Crystal record: ErMn6Al6 (Immm)

The starting structure is Materials Project mp-1225086.

VASP relaxed the atoms and the lattice in PBE, with PBE PAW potentials (Al, Mn_pv, Er_3), a 520 eV cutoff, Gaussian smearing of 0.1 eV and 5×3×3 k-points along the computed cell's own vectors. The spins are collinear and spin–orbit coupling is left out, so no moment has an orbital part. An atom's moment is the part within a sphere round it, so the atoms' moments needn't add up to the cell's. In a test, such moments on V to Ni lay typically 0.2 to 0.4 μB from measured ordered moments. In a test, a search of spin orders like the one below ended with antiparallel spins for three in four known antiferromagnets, and with parallel ones for seven in eight ferromagnets.

Computing times, on virtual CPUs of a shared server
Method | k-points | Work | Runs | Total CPU time
PBE (VASP) | 5×3×3 | 1 cell of 26 atoms, relaxed | 15 | 56 h
A total includes any relaxation, mostly from another method's geometry, and further runs for band edges, spin states, other properties or references, whose cells and meshes can differ.

The 4f electrons of Er are frozen in the core, as in Er³⁺, so no computed moment includes theirs. By Hund's rules the free ion has 9 μB, from spin and orbit together, and a crystal's field can lower that. The PBE formation energy is against the pure elements, each relaxed by the same method, and has no fitted corrections. In a test on known compounds, such values lay typically 0.05 eV per atom from measured enthalpies, and over 0.18 in one case of ten. It doesn't show whether the crystal is stable against other compounds.

The crystal is orthorhombic (Immm). Its 26-atom cell in POSCAR format:
ErMn6Al6
1.0
-5.1088 0 0
0 0 8.4941
0 8.6576 0
Al Mn Er
12 12 2
Direct
0 0.3447 0
0 0.6553 0
0 0 0.6632
0 0 0.3368
0 0.3061 0.5
0.5 0.1939 0
0.5 0.8447 0.5
0.5 0.1553 0.5
0.5 0.5 0.1632
0.5 0.5 0.8368
0.5 0.8061 0
0 0.6939 0.5
0.25 0.25 0.25
0.75 0.25 0.25
0.75 0.75 0.25
0.75 0.25 0.75
0.5 0 0.2424
0 0.5 0.2576
0.75 0.75 0.75
0.25 0.75 0.75
0.25 0.25 0.75
0.25 0.75 0.25
0 0.5 0.7424
0.5 0 0.7576
0 0 0
0.5 0.5 0.5

Spin moments in μB, without the 4f electrons of Er, in the same order of atoms:
PBE: 0.00 0.00 0.03 −0.03 0.00 0.00 0.00 0.00 −0.03 0.03 0.00 0.00 1.84 1.84 1.84 −1.84 −1.56 −1.56 −1.84 −1.84 −1.84 1.84 1.56 1.56 0.00 0.00

Net spin moment of the 26-atom cell, without the 4f electrons of Er: PBE gives 0.00 μB
Formation energy: PBE gives −0.252 eV/atom
Volume: PBE gives 14.45 Å³ per atom

In PBE the state given has antiparallel spins that cancel, and no gap or one of under 0.1 eV. Its spins started with sizes of 4 μB on Mn. The cell was doubled to hold this order. The crystal was first relaxed from a start with parallel spins, and two other patterns of signs were then tried at that geometry. The lower lay 2 meV per atom of Mn below the first state, so it was relaxed in its turn and is the one given. The first had antiparallel spins that don't cancel, with a net moment of 8.92 μB for this cell. So small a difference leaves the true order open. The relaxation kept the symmetry of the atoms and their starting spins. Any distortions of under 0.02 Å were then averaged out.